Relaxed structures: SnO2

Films of SnO2 with (001) faces were cut to different thicknesses. Each has the bulk's composition, and bare surfaces. The in-plane lattice was held at the bulk's, and all atoms relaxed.

SnO2 (Pnma), relaxed in HSE06:
{"group": "Pnma", "cell": {"a": 9.178, "b": 3.177, "c": 11.203}, "sites": [["O", "4c", 0.0231, 0.75, 0.2852], ["O", "4c", 0.074, 0.25, 0.0725], ["O", "4c", 0.115, 0.75, 0.5084], ["O", "4c", 0.2012, 0.75, 0.8533], ["Sn", "4c", 0.059, 0.25, 0.8851], ["Sn", "4c", 0.0801, 0.25, 0.3944]]}

SnO2 (Pnma), relaxed in r2SCAN+D3(BJ):
{"group": "Pnma", "cell": {"a": 9.121, "b": 3.181, "c": 11.182}, "sites": [["O", "4c", 0.0227, 0.75, 0.2852], ["O", "4c", 0.0763, 0.25, 0.0728], ["O", "4c", 0.117, 0.75, 0.5091], ["O", "4c", 0.2013, 0.75, 0.8508], ["Sn", "4c", 0.0591, 0.25, 0.8851], ["Sn", "4c", 0.0798, 0.25, 0.3942]]}

The (001) surface of SnO2 (Pnma), 5.6 Å film, relaxed in HSE06:
12
Lattice="9.174 0 0 0 3.1761 0 0 0 17.8369" pbc="T T F"
O 9.091 2.382 6.454
O 2.498 0.794 7.194
Sn 0.362 0.794 7.503
O 4.899 0.794 7.92
Sn 3.43 2.382 8.069
O 1.16 2.382 8.864
O 8.014 0.794 8.973
Sn 5.744 0.794 9.768
O 4.275 2.382 9.917
Sn 8.812 2.382 10.333
O 6.676 2.382 10.643
O 0.083 0.794 11.383

The (001) surface of SnO2 (Pnma), 5.6 Å film, relaxed in PBEsol:
12
Lattice="9.182 0 0 0 3.1921 0 0 0 17.8369" pbc="T T F"
O 9.063 2.394 6.432
O 2.494 0.798 7.142
Sn 0.362 0.798 7.489
O 4.902 0.798 7.901
Sn 3.423 2.394 8.067
O 1.176 2.394 8.854
O 8.006 0.798 8.983
Sn 5.759 0.798 9.77
O 4.28 2.394 9.936
Sn 8.82 2.394 10.347
O 6.688 2.394 10.695
O 0.119 0.798 11.405

The (001) surface of SnO2 (Pnma), 5.6 Å film, relaxed in r2SCAN:
12
Lattice="9.1701 0 0 0 3.1854 0 0 0 17.8369" pbc="T T F"
O 9.062 2.389 6.445
O 2.488 0.796 7.163
Sn 0.359 0.796 7.494
O 4.893 0.796 7.912
Sn 3.421 2.389 8.065
O 1.169 2.389 8.859
O 8.001 0.796 8.978
Sn 5.749 0.796 9.772
O 4.277 2.389 9.924
Sn 8.811 2.389 10.343
O 6.682 2.389 10.674
O 0.109 0.796 11.392

The (001) surface of SnO2 (Pnma), 5.6 Å film, relaxed in r2SCAN+D3(BJ):
12
Lattice="9.1101 0 0 0 3.1814 0 0 0 17.8369" pbc="T T F"
O 8.971 2.386 6.447
O 2.466 0.795 7.146
Sn 0.345 0.795 7.488
O 4.865 0.795 7.913
Sn 3.395 2.386 8.06
O 1.166 2.386 8.851
O 7.944 0.795 8.986
Sn 5.715 0.795 9.777
O 4.246 2.386 9.924
Sn 8.766 2.386 10.348
O 6.644 2.386 10.691
O 0.139 0.795 11.39

The (001) surface of SnO2 (Pnma), 11.3 Å film, relaxed in HSE06:
24
Lattice="9.174 0 0 0 3.1761 0 0 0 23.4633" pbc="T T F"
O 0.123 2.382 6.211
O 2.673 0.794 7.086
Sn 0.602 0.794 7.229
Sn 3.425 2.382 8.198
O 4.811 0.794 8.349
O 8.271 0.794 8.691
O 1.296 2.382 8.718
Sn 8.697 2.382 9.926
O 3.92 2.382 10.221
Sn 5.272 0.794 10.367
O 6.629 2.382 10.463
O 0.15 0.794 11.097
O 4.737 0.794 12.366
O 2.042 2.382 13
Sn 0.685 0.794 13.097
O 8.507 2.382 13.242
Sn 4.11 2.382 13.537
O 5.883 2.382 14.745
O 3.684 0.794 14.772
O 0.224 0.794 15.114
Sn 8.012 2.382 15.265
Sn 5.189 0.794 16.234
O 7.26 0.794 16.378
O 4.71 2.382 17.252

The (001) surface of SnO2 (Pnma), 11.3 Å film, relaxed in PBEsol:
24
Lattice="9.182 0 0 0 3.1921 0 0 0 23.4633" pbc="T T F"
O 0.107 2.394 6.174
O 2.689 0.798 7.038
Sn 0.599 0.798 7.212
Sn 3.435 2.394 8.179
O 4.841 0.798 8.324
O 8.248 0.798 8.676
O 1.295 2.394 8.695
Sn 8.7 2.394 9.921
O 3.91 2.394 10.228
Sn 5.278 0.798 10.363
O 6.639 2.394 10.482
O 0.169 0.798 11.087
O 4.76 0.798 12.376
O 2.048 2.394 12.981
Sn 0.687 0.798 13.1
O 8.501 2.394 13.235
Sn 4.109 2.394 13.542
O 3.657 0.798 14.787
O 5.886 2.394 14.768
O 0.25 0.798 15.139
Sn 8.026 2.394 15.284
Sn 5.191 0.798 16.251
O 7.28 0.798 16.425
O 4.698 2.394 17.29

The (001) surface of SnO2 (Pnma), 11.3 Å film, relaxed in r2SCAN:
24
Lattice="9.1701 0 0 0 3.1854 0 0 0 23.4633" pbc="T T F"
O 0.115 2.389 6.192
O 2.678 0.796 7.064
Sn 0.598 0.796 7.219
Sn 3.428 2.389 8.19
O 4.824 0.796 8.344
O 8.25 0.796 8.682
O 1.294 2.389 8.708
Sn 8.689 2.389 9.922
O 3.91 2.389 10.229
Sn 5.27 0.796 10.373
O 6.631 2.389 10.477
O 0.162 0.796 11.088
O 4.747 0.796 12.375
O 2.046 2.389 12.986
Sn 0.685 0.796 13.091
O 8.495 2.389 13.235
Sn 4.104 2.389 13.542
O 3.665 0.796 14.782
O 5.879 2.389 14.756
O 0.239 0.796 15.119
Sn 8.013 2.389 15.273
Sn 5.183 0.796 16.244
O 7.263 0.796 16.399
O 4.7 2.389 17.271

The (001) surface of SnO2 (Pnma), 11.3 Å film, relaxed in r2SCAN+D3(BJ):
24
Lattice="9.1101 0 0 0 3.1814 0 0 0 23.4633" pbc="T T F"
O 0.1 2.386 6.193
O 2.665 0.795 7.063
Sn 0.586 0.795 7.219
Sn 3.411 2.386 8.193
O 4.806 0.795 8.353
O 8.185 0.795 8.684
O 1.286 2.386 8.707
Sn 8.634 2.386 9.923
O 3.877 2.386 10.235
Sn 5.236 0.795 10.382
O 6.592 2.386 10.494
O 0.172 0.795 11.083
O 4.727 0.795 12.381
O 2.037 2.386 12.969
Sn 0.681 0.795 13.081
O 8.432 2.386 13.229
Sn 4.079 2.386 13.54
O 3.63 0.795 14.779
O 5.841 2.386 14.756
O 0.251 0.795 15.11
Sn 7.966 2.386 15.27
Sn 5.141 0.795 16.244
O 7.22 0.795 16.4
O 4.655 2.386 17.27

The (001) surface of SnO2 (Pnma), 16.9 Å film, relaxed in HSE06:
36
Lattice="9.174 0 0 0 3.1761 0 0 0 29.0898" pbc="T T F"
O 8.979 2.382 6.292
O 2.368 0.794 7.078
Sn 0.304 0.794 7.301
Sn 3.171 2.382 8.141
O 4.572 0.794 8.244
O 8.03 0.794 8.801
O 1.036 2.382 8.775
Sn 8.468 2.382 10.027
O 3.691 2.382 10.122
Sn 5.051 0.794 10.259
O 6.385 2.382 10.44
O 8.981 0.794 11.273
O 4.482 0.794 12.216
O 1.844 2.382 12.885
Sn 0.537 0.794 13.235
Sn 3.862 2.382 13.369
O 8.504 2.382 13.723
O 5.658 2.382 14.457
O 3.515 0.794 14.632
O 0.67 0.794 15.367
Sn 5.312 0.794 15.72
Sn 8.636 2.382 15.855
O 7.33 0.794 16.205
O 4.692 2.382 16.874
O 0.193 2.382 17.817
O 2.789 0.794 18.65
Sn 4.123 2.382 18.83
O 5.483 0.794 18.967
Sn 0.706 0.794 19.063
O 8.138 0.794 20.315
O 1.143 2.382 20.289
O 4.601 2.382 20.846
Sn 6.003 0.794 20.949
Sn 8.87 2.382 21.788
O 6.806 2.382 22.011
O 0.194 0.794 22.798

The (001) surface of SnO2 (Pnma), 16.9 Å film, relaxed in PBEsol:
36
Lattice="9.182 0 0 0 3.1921 0 0 0 29.0898" pbc="T T F"
O 8.975 2.394 6.242
O 2.387 0.798 7.014
Sn 0.307 0.798 7.27
Sn 3.185 2.394 8.108
O 4.604 0.798 8.202
O 1.045 2.394 8.739
O 8.017 0.798 8.774
Sn 8.48 2.394 10.011
O 3.688 2.394 10.115
Sn 5.064 0.798 10.237
O 6.4 2.394 10.441
O 9.001 0.798 11.26
O 4.511 0.798 12.21
O 1.851 2.394 12.853
Sn 0.545 0.798 13.234
Sn 3.873 2.394 13.361
O 8.493 2.394 13.711
O 5.685 2.394 14.456
O 3.497 0.798 14.634
O 0.689 0.798 15.379
Sn 5.309 0.798 15.729
Sn 8.637 2.394 15.856
O 7.331 0.798 16.237
O 4.671 2.394 16.88
O 0.181 2.394 17.83
O 2.782 0.798 18.649
Sn 4.118 2.394 18.853
O 5.494 0.798 18.975
Sn 0.702 0.798 19.079
O 1.165 2.394 20.316
O 8.137 0.798 20.351
O 4.578 2.394 20.888
Sn 5.997 0.798 20.982
Sn 8.875 2.394 21.82
O 6.795 2.394 22.076
O 0.207 0.798 22.848

The (001) surface of SnO2 (Pnma), 16.9 Å film, relaxed in r2SCAN:
36
Lattice="9.1701 0 0 0 3.1854 0 0 0 29.0898" pbc="T T F"
O 8.967 2.389 6.272
O 2.373 0.796 7.051
Sn 0.301 0.796 7.29
Sn 3.176 2.389 8.127
O 4.587 0.796 8.23
O 8.014 0.796 8.791
O 1.039 2.389 8.763
Sn 8.466 2.389 10.024
O 3.687 2.389 10.122
Sn 5.054 0.796 10.256
O 6.389 2.389 10.452
O 8.985 0.796 11.27
O 4.492 0.796 12.216
O 1.846 2.389 12.868
Sn 0.54 0.796 13.234
Sn 3.862 2.389 13.366
O 8.49 2.389 13.718
O 5.667 2.389 14.455
O 3.503 0.796 14.635
O 0.68 0.796 15.371
Sn 5.308 0.796 15.723
Sn 8.63 2.389 15.856
O 7.324 0.796 16.222
O 4.678 2.389 16.874
O 0.185 2.389 17.82
O 2.781 0.796 18.638
Sn 4.116 2.389 18.833
O 5.483 0.796 18.967
Sn 0.704 0.796 19.066
O 8.131 0.796 20.327
O 1.156 2.389 20.298
O 4.583 2.389 20.859
Sn 5.994 0.796 20.962
Sn 8.869 2.389 21.8
O 6.797 2.389 22.039
O 0.203 0.796 22.818

The (001) surface of SnO2 (Pnma), 16.9 Å film, relaxed in r2SCAN+D3(BJ):
36
Lattice="9.1101 0 0 0 3.1814 0 0 0 29.0898" pbc="T T F"
O 8.886 2.386 6.281
O 2.354 0.795 7.055
Sn 0.284 0.795 7.297
Sn 3.154 2.386 8.135
O 4.565 0.795 8.241
O 7.947 0.795 8.803
O 1.029 2.386 8.77
Sn 8.41 2.386 10.034
O 3.652 2.386 10.132
Sn 5.019 0.795 10.268
O 6.348 2.386 10.475
O 8.93 0.795 11.274
O 4.468 0.795 12.224
O 1.834 2.386 12.86
Sn 0.534 0.795 13.235
Sn 3.839 2.386 13.368
O 8.424 2.386 13.721
O 5.638 2.386 14.453
O 3.472 0.795 14.636
O 0.686 0.795 15.369
Sn 5.271 0.795 15.721
Sn 8.576 2.386 15.854
O 7.276 0.795 16.23
O 4.642 2.386 16.866
O 0.18 2.386 17.815
O 2.762 0.795 18.615
Sn 4.091 2.386 18.822
O 5.458 0.795 18.958
Sn 0.7 0.795 19.055
O 8.081 0.795 20.32
O 1.163 2.386 20.287
O 4.545 2.386 20.849
Sn 5.956 0.795 20.955
Sn 8.826 2.386 21.793
O 6.756 2.386 22.035
O 0.224 0.795 22.809
